Computed properties of Sr2Pt (R-3m)

Sr2Pt was derived from Ba2Pt (R-3m) by replacing Ba by Sr.

Method
The geometry is from PBEsol (VASP, 520 eV cutoff) under symmetry constraints. Single-point runs followed with the hybrid HSE06 (VASP). Values from the machine-learned potential SevenNet-l3i5 and r2SCAN (VASP) follow a separate relaxation.

Computing times, on virtual CPUs of a shared Intel Xeon server
Method | k-points | One run
PBEsol (VASP) | 9×9×9 | 89 s on 1 CPU
r2SCAN (VASP) | 9×9×9 | 2.5 min on 2 CPUs
HSE06 (VASP) | 8×8×8 | 8.9 min on 16 CPUs
SevenNet-l3i5 | n/a | under 1 s on 1 CPU
One run is the wall time to compute the 3-atom cell from scratch, at fixed geometry with those k-points, plus any analysis of its bands, orbitals and charges, which differs between methods. HSE06 (VASP) takes its exact exchange from every second k-point along each axis.

The Fermi velocity is from interpolated bands, which at times puts it 10 to 20% too low. HSE06 tends to make a metal's bands too wide and its moments too large, so a GGA is often nearer to measurement. The density of states is a broadened average over interpolated bands, and can be 20% or more from the value at the Fermi level itself.

Structure
data_Sr2Pt
_symmetry_space_group_name_H-M 'R-3m'
_symmetry_Int_Tables_number 166
_cell_length_a 4.397
_cell_length_b 4.397
_cell_length_c 19.782
_cell_angle_alpha 90
_cell_angle_beta 90
_cell_angle_gamma 120
loop_
_atom_site_label
_atom_site_fract_x
_atom_site_fract_y
_atom_site_fract_z
Sr1 0 0 0.2551
Pt1 0 0 0

Properties
Property | PBEsol | HSE06 | SevenNet-l3i5 | r2SCAN
Formation energy (eV/atom) | −0.552 | n/a | −0.625 | −0.675
Volume per atom (Å³) | 36.80 | n/a | 39.34 | 38.87
Bulk modulus (GPa) | n/a | n/a | 15 | n/a
Density of states at E_F (states/eV per atom) | 0.39 | 0.30 | n/a | 0.38
Mean Fermi velocity (10⁵ m/s) | 4.7 | 4.6 | n/a | 5.2

It has no band gap in PBEsol. It has none in HSE06 either.

Stability
At 0 K, SevenNet-l3i5 finds no imaginary vibration in a supercell of 12 atoms.